Relaxed structures: BiSbSe3

In a sheet of BiSbSe3, every Se atom was replaced by S or Te. Each began in the structure of BiSbSe3, and the atoms and the in-plane lattice relaxed within its symmetry.

A sheet of BiSbS3, held on the lattice of BiSbSe3, relaxed in PBE (VASP):
5
Lattice="4.1252 0 0 -2.0626 3.5726 0 0 0 19.9237" pbc="T T F"
S 2.063 1.191 6.799
Bi 0 2.382 8.201
S 0 0 10.056
Sb 2.063 1.191 11.809
S 0 2.382 13.128
